Crystal record: VCuSeO (P4/nmm)

This crystal was derived from BiCuSeO (P4/nmm) by replacing Bi by V.

Method
The geometry is from PBEsol (VASP, 520 eV cutoff) under symmetry constraints.

Computing times, on virtual CPUs of a shared Intel Xeon server
Method | k-points | One run
PBEsol (VASP) | 10×10×5 | 2.5 min on 6 CPUs
One run is the wall time to compute the 8-atom cell from scratch, at fixed geometry with those k-points, plus any analysis of its bands, orbitals and charges, which differs between methods.

A machine-learned potential finds that this structure, once disturbed, distorts and gains at least 101 meV per atom. The density of states is a broadened average over interpolated bands, and can be 20% or more from the value at the Fermi level itself. The spins were started parallel, and another order may lie lower.

Structure
The crystal is tetragonal (P4/nmm). Its primitive cell in POSCAR format:
VCuSeO
1.0
3.4923 0 0
0 3.4923 0
0 0 8.6999
O Cu Se V
2 2 2 2
Direct
0.5 0.5 0
0 0 0
0 0 0.5
0.5 0.5 0.5
0.5 0 0.7067
0 0.5 0.2933
0 0.5 0.8861
0.5 0 0.1139

Properties
Formation energy (eV/atom): PBEsol gives −0.947
Spin moment per atom (μB): PBEsol gives 0.50
Volume per atom (Å³): PBEsol gives 13.26
Density of states at E_F (states/eV per atom): PBEsol gives 0.27

It has no band gap in PBEsol, and the states at the Fermi level are mainly V d.

Stability
At 0 K, PBEsol in the program GPAW finds it unstable, with imaginary vibration at the zone centre (down to 44i cm⁻¹).